Relaxed structures: Ta7Mo

In Ta7Mo, one Ta atom in 28 (site 2 of 4) was replaced by Ti, Nb or W. All runs used one cell of 32 atoms, in which the atoms and the lattice relaxed.

Ta7Mo (P2/m), relaxed in r2SCAN+SOC:
{"group": "P2/m", "cell": {"a": 2.86, "b": 9.249, "c": 5.445, "beta": 100.31}, "sites": [["Mo", "1h", 0.5, 0.5, 0.5], ["Ta", "1a", 0, 0, 0], ["Ta", "1b", 0, 0.5, 0], ["Ta", "1g", 0.5, 0, 0.5], ["Ta", "4o", 0.2679, 0.2547, 0.747]]}

Ta7Mo (P2/m), relaxed in HSE06:
{"group": "P2/m", "cell": {"a": 2.866, "b": 9.254, "c": 5.433, "beta": 99.98}, "sites": [["Mo", "1h", 0.5, 0.5, 0.5], ["Ta", "1a", 0, 0, 0], ["Ta", "1b", 0, 0.5, 0], ["Ta", "1g", 0.5, 0, 0.5], ["Ta", "4o", 0.2725, 0.2563, 0.746]]}

Ta7Mo (P2/m), relaxed in HSEsol:
{"group": "P2/m", "cell": {"a": 2.842, "b": 9.183, "c": 5.407, "beta": 100.24}, "sites": [["Mo", "1h", 0.5, 0.5, 0.5], ["Ta", "1a", 0, 0, 0], ["Ta", "1b", 0, 0.5, 0], ["Ta", "1g", 0.5, 0, 0.5], ["Ta", "4o", 0.2707, 0.2557, 0.7463]]}

Ti substituting for Ta (site 2 of 4) in Ta7Mo (P2/m), 1 in 28, relaxed in r2SCAN:
{"group": "P2/m", "cell": {"a": 7.152, "b": 9.235, "c": 8.579, "beta": 92.85}, "sites": [["Mo", "2n", 0.1248, 0.5, 0.3735], ["Mo", "2n", 0.3755, 0.5, 0.1255], ["Ta", "1a", 0, 0, 0], ["Ta", "1g", 0.5, 0, 0.5], ["Ta", "1h", 0.5, 0.5, 0.5], ["Ta", "2m", 0.1251, 0, 0.3755], ["Ta", "2m", 0.2494, 0, 0.7505], ["Ta", "2m", 0.3741, 0, 0.125], ["Ta", "2n", 0.2481, 0.5, 0.7504], ["Ta", "4o", 0.0593, 0.2552, 0.1938], ["Ta", "4o", 0.1903, 0.2546, 0.5567], ["Ta", "4o", 0.3081, 0.2564, 0.944], ["Ta", "4o", 0.4405, 0.2551, 0.3064], ["Ti", "1b", 0, 0.5, 0]]}

Ti substituting for Ta (site 2 of 4) in Ta7Mo (P2/m), 1 in 28, relaxed in PBEsol:
{"group": "P2/m", "cell": {"a": 7.104, "b": 9.17, "c": 8.512, "beta": 92.88}, "sites": [["Mo", "2n", 0.1246, 0.5, 0.3736], ["Mo", "2n", 0.3752, 0.5, 0.1254], ["Ta", "1a", 0, 0, 0], ["Ta", "1g", 0.5, 0, 0.5], ["Ta", "1h", 0.5, 0.5, 0.5], ["Ta", "2m", 0.1252, 0, 0.3753], ["Ta", "2m", 0.2493, 0, 0.7505], ["Ta", "2m", 0.3744, 0, 0.1248], ["Ta", "2n", 0.2486, 0.5, 0.7503], ["Ta", "4o", 0.0602, 0.2548, 0.1923], ["Ta", "4o", 0.1895, 0.2542, 0.5578], ["Ta", "4o", 0.3092, 0.256, 0.9427], ["Ta", "4o", 0.4396, 0.2546, 0.3076], ["Ti", "1b", 0, 0.5, 0]]}

Ti substituting for Ta (site 2 of 4) in Ta7Mo (P2/m), 1 in 28, relaxed in r2SCAN+SOC:
{"group": "P2/m", "cell": {"a": 7.156, "b": 9.233, "c": 8.573, "beta": 92.91}, "sites": [["Mo", "2n", 0.1248, 0.5, 0.3737], ["Mo", "2n", 0.3756, 0.5, 0.1255], ["Ta", "1a", 0, 0, 0], ["Ta", "1g", 0.5, 0, 0.5], ["Ta", "1h", 0.5, 0.5, 0.5], ["Ta", "2m", 0.1249, 0, 0.3755], ["Ta", "2m", 0.2494, 0, 0.7506], ["Ta", "2m", 0.374, 0, 0.1251], ["Ta", "2n", 0.248, 0.5, 0.7505], ["Ta", "4o", 0.0591, 0.2553, 0.194], ["Ta", "4o", 0.1905, 0.2547, 0.5564], ["Ta", "4o", 0.3081, 0.2563, 0.9443], ["Ta", "4o", 0.4407, 0.2552, 0.3061], ["Ti", "1b", 0, 0.5, 0]]}

Ti substituting for Ta (site 2 of 4) in Ta7Mo (P2/m), 1 in 28, relaxed in HSE06:
{"group": "P2/m", "cell": {"a": 7.18, "b": 9.238, "c": 8.555, "beta": 93.11}, "sites": [["Mo", "2n", 0.1249, 0.5, 0.3737], ["Mo", "2n", 0.3753, 0.5, 0.1255], ["Ta", "1a", 0, 0, 0], ["Ta", "1g", 0.5, 0, 0.5], ["Ta", "1h", 0.5, 0.5, 0.5], ["Ta", "2m", 0.1243, 0, 0.3757], ["Ta", "2m", 0.2492, 0, 0.7509], ["Ta", "2m", 0.3735, 0, 0.1256], ["Ta", "2n", 0.2459, 0.5, 0.751], ["Ta", "4o", 0.0579, 0.2571, 0.1959], ["Ta", "4o", 0.1911, 0.2561, 0.5548], ["Ta", "4o", 0.3067, 0.2582, 0.9465], ["Ta", "4o", 0.4415, 0.2571, 0.3043], ["Ti", "1b", 0, 0.5, 0]]}

Nb substituting for Ta (site 2 of 4) in Ta7Mo (P2/m), 1 in 28, relaxed in r2SCAN:
{"group": "P2/m", "cell": {"a": 7.165, "b": 9.243, "c": 8.57, "beta": 92.71}, "sites": [["Mo", "2n", 0.1254, 0.5, 0.376], ["Mo", "2n", 0.3754, 0.5, 0.125], ["Nb", "1b", 0, 0.5, 0], ["Ta", "1a", 0, 0, 0], ["Ta", "1g", 0.5, 0, 0.5], ["Ta", "1h", 0.5, 0.5, 0.5], ["Ta", "2m", 0.1246, 0, 0.3747], ["Ta", "2m", 0.2501, 0, 0.7495], ["Ta", "2m", 0.3751, 0, 0.1255], ["Ta", "2n", 0.2499, 0.5, 0.751], ["Ta", "4o", 0.0597, 0.2555, 0.1923], ["Ta", "4o", 0.19, 0.2548, 0.5573], ["Ta", "4o", 0.3111, 0.2535, 0.9428], ["Ta", "4o", 0.4398, 0.2549, 0.307]]}

Nb substituting for Ta (site 2 of 4) in Ta7Mo (P2/m), 1 in 28, relaxed in PBEsol:
{"group": "P2/m", "cell": {"a": 7.116, "b": 9.177, "c": 8.504, "beta": 92.82}, "sites": [["Mo", "2n", 0.1254, 0.5, 0.3759], ["Mo", "2n", 0.3753, 0.5, 0.125], ["Nb", "1b", 0, 0.5, 0], ["Ta", "1a", 0, 0, 0], ["Ta", "1g", 0.5, 0, 0.5], ["Ta", "1h", 0.5, 0.5, 0.5], ["Ta", "2m", 0.1245, 0, 0.3746], ["Ta", "2m", 0.2501, 0, 0.7495], ["Ta", "2m", 0.3749, 0, 0.1254], ["Ta", "2n", 0.2499, 0.5, 0.751], ["Ta", "4o", 0.0605, 0.2551, 0.1912], ["Ta", "4o", 0.1893, 0.2543, 0.5583], ["Ta", "4o", 0.3116, 0.2532, 0.9417], ["Ta", "4o", 0.4391, 0.2544, 0.3082]]}

Nb substituting for Ta (site 2 of 4) in Ta7Mo (P2/m), 1 in 28, relaxed in r2SCAN+SOC:
{"group": "P2/m", "cell": {"a": 7.166, "b": 9.241, "c": 8.567, "beta": 92.86}, "sites": [["Mo", "2n", 0.1255, 0.5, 0.3761], ["Mo", "2n", 0.3754, 0.5, 0.125], ["Nb", "1b", 0, 0.5, 0], ["Ta", "1a", 0, 0, 0], ["Ta", "1g", 0.5, 0, 0.5], ["Ta", "1h", 0.5, 0.5, 0.5], ["Ta", "2m", 0.1245, 0, 0.3747], ["Ta", "2m", 0.2501, 0, 0.7495], ["Ta", "2m", 0.3751, 0, 0.1255], ["Ta", "2n", 0.2499, 0.5, 0.751], ["Ta", "4o", 0.0595, 0.2556, 0.1926], ["Ta", "4o", 0.1902, 0.2548, 0.5569], ["Ta", "4o", 0.311, 0.2535, 0.9431], ["Ta", "4o", 0.44, 0.255, 0.3067]]}

Nb substituting for Ta (site 2 of 4) in Ta7Mo (P2/m), 1 in 28, relaxed in HSE06:
{"group": "P2/m", "cell": {"a": 7.197, "b": 9.24, "c": 8.541, "beta": 93.06}, "sites": [["Mo", "2n", 0.1255, 0.5, 0.3759], ["Mo", "2n", 0.3752, 0.5, 0.1249], ["Nb", "1b", 0, 0.5, 0], ["Ta", "1a", 0, 0, 0], ["Ta", "1g", 0.5, 0, 0.5], ["Ta", "1h", 0.5, 0.5, 0.5], ["Ta", "2m", 0.1243, 0, 0.3747], ["Ta", "2m", 0.2502, 0, 0.7494], ["Ta", "2m", 0.3754, 0, 0.1257], ["Ta", "2n", 0.2497, 0.5, 0.7511], ["Ta", "4o", 0.0587, 0.2578, 0.1941], ["Ta", "4o", 0.1909, 0.2565, 0.5552], ["Ta", "4o", 0.3104, 0.2551, 0.945], ["Ta", "4o", 0.4406, 0.2567, 0.3048]]}

W substituting for Ta (site 2 of 4) in Ta7Mo (P2/m), 1 in 28, relaxed in r2SCAN:
{"group": "P2/m", "cell": {"a": 7.167, "b": 9.228, "c": 8.544, "beta": 92.65}, "sites": [["Mo", "2n", 0.1261, 0.5, 0.3757], ["Mo", "2n", 0.3734, 0.5, 0.1235], ["Ta", "1a", 0, 0, 0], ["Ta", "1g", 0.5, 0, 0.5], ["Ta", "1h", 0.5, 0.5, 0.5], ["Ta", "2m", 0.124, 0, 0.3744], ["Ta", "2m", 0.2505, 0, 0.7495], ["Ta", "2m", 0.3748, 0, 0.1255], ["Ta", "2n", 0.247, 0.5, 0.7536], ["Ta", "4o", 0.0597, 0.2581, 0.1893], ["Ta", "4o", 0.1896, 0.2554, 0.5573], ["Ta", "4o", 0.3116, 0.2533, 0.9424], ["Ta", "4o", 0.4402, 0.2553, 0.3072], ["W", "1b", 0, 0.5, 0]]}

W substituting for Ta (site 2 of 4) in Ta7Mo (P2/m), 1 in 28, relaxed in PBEsol:
{"group": "P2/m", "cell": {"a": 7.117, "b": 9.162, "c": 8.485, "beta": 92.69}, "sites": [["Mo", "2n", 0.1259, 0.5, 0.3755], ["Mo", "2n", 0.3734, 0.5, 0.1236], ["Ta", "1a", 0, 0, 0], ["Ta", "1g", 0.5, 0, 0.5], ["Ta", "1h", 0.5, 0.5, 0.5], ["Ta", "2m", 0.1242, 0, 0.3745], ["Ta", "2m", 0.2502, 0, 0.7497], ["Ta", "2m", 0.3746, 0, 0.1255], ["Ta", "2n", 0.2471, 0.5, 0.7533], ["Ta", "4o", 0.0606, 0.2573, 0.1888], ["Ta", "4o", 0.189, 0.2548, 0.5581], ["Ta", "4o", 0.3118, 0.2532, 0.9416], ["Ta", "4o", 0.4397, 0.2548, 0.3082], ["W", "1b", 0, 0.5, 0]]}

W substituting for Ta (site 2 of 4) in Ta7Mo (P2/m), 1 in 28, relaxed in r2SCAN+SOC:
{"group": "P2/m", "cell": {"a": 7.171, "b": 9.225, "c": 8.54, "beta": 92.77}, "sites": [["Mo", "2n", 0.1261, 0.5, 0.3756], ["Mo", "2n", 0.3734, 0.5, 0.1235], ["Ta", "1a", 0, 0, 0], ["Ta", "1g", 0.5, 0, 0.5], ["Ta", "1h", 0.5, 0.5, 0.5], ["Ta", "2m", 0.124, 0, 0.3744], ["Ta", "2m", 0.2506, 0, 0.7495], ["Ta", "2m", 0.3748, 0, 0.1255], ["Ta", "2n", 0.2468, 0.5, 0.7535], ["Ta", "4o", 0.0595, 0.2582, 0.1896], ["Ta", "4o", 0.1898, 0.2555, 0.557], ["Ta", "4o", 0.3114, 0.2534, 0.9428], ["Ta", "4o", 0.4404, 0.2553, 0.3069], ["W", "1b", 0, 0.5, 0]]}

W substituting for Ta (site 2 of 4) in Ta7Mo (P2/m), 1 in 28, relaxed in HSE06:
{"group": "P2/m", "cell": {"a": 7.211, "b": 9.215, "c": 8.515, "beta": 93.14}, "sites": [["Mo", "2n", 0.1265, 0.5, 0.3751], ["Mo", "2n", 0.3736, 0.5, 0.1234], ["Ta", "1a", 0, 0, 0], ["Ta", "1g", 0.5, 0, 0.5], ["Ta", "1h", 0.5, 0.5, 0.5], ["Ta", "2m", 0.1238, 0, 0.3743], ["Ta", "2m", 0.2513, 0, 0.7491], ["Ta", "2m", 0.3753, 0, 0.1253], ["Ta", "2n", 0.2475, 0.5, 0.7535], ["Ta", "4o", 0.0588, 0.2606, 0.1902], ["Ta", "4o", 0.1904, 0.2574, 0.5554], ["Ta", "4o", 0.3116, 0.2544, 0.9442], ["Ta", "4o", 0.4408, 0.2569, 0.3053], ["W", "1b", 0, 0.5, 0]]}

W substituting for Ta (site 2 of 4) in Ta7Mo (P2/m), 1 in 28, relaxed in HSEsol:
{"group": "P2/m", "cell": {"a": 7.137, "b": 9.157, "c": 8.469, "beta": 92.87}, "sites": [["Mo", "2n", 0.1265, 0.5, 0.3754], ["Mo", "2n", 0.3735, 0.5, 0.1234], ["Ta", "1a", 0, 0, 0], ["Ta", "1g", 0.5, 0, 0.5], ["Ta", "1h", 0.5, 0.5, 0.5], ["Ta", "2m", 0.124, 0, 0.3741], ["Ta", "2m", 0.2511, 0, 0.7492], ["Ta", "2m", 0.3752, 0, 0.1252], ["Ta", "2n", 0.2474, 0.5, 0.7536], ["Ta", "4o", 0.0592, 0.2597, 0.1899], ["Ta", "4o", 0.1902, 0.2567, 0.5559], ["Ta", "4o", 0.3116, 0.2538, 0.9435], ["Ta", "4o", 0.4408, 0.2564, 0.3059], ["W", "1b", 0, 0.5, 0]]}
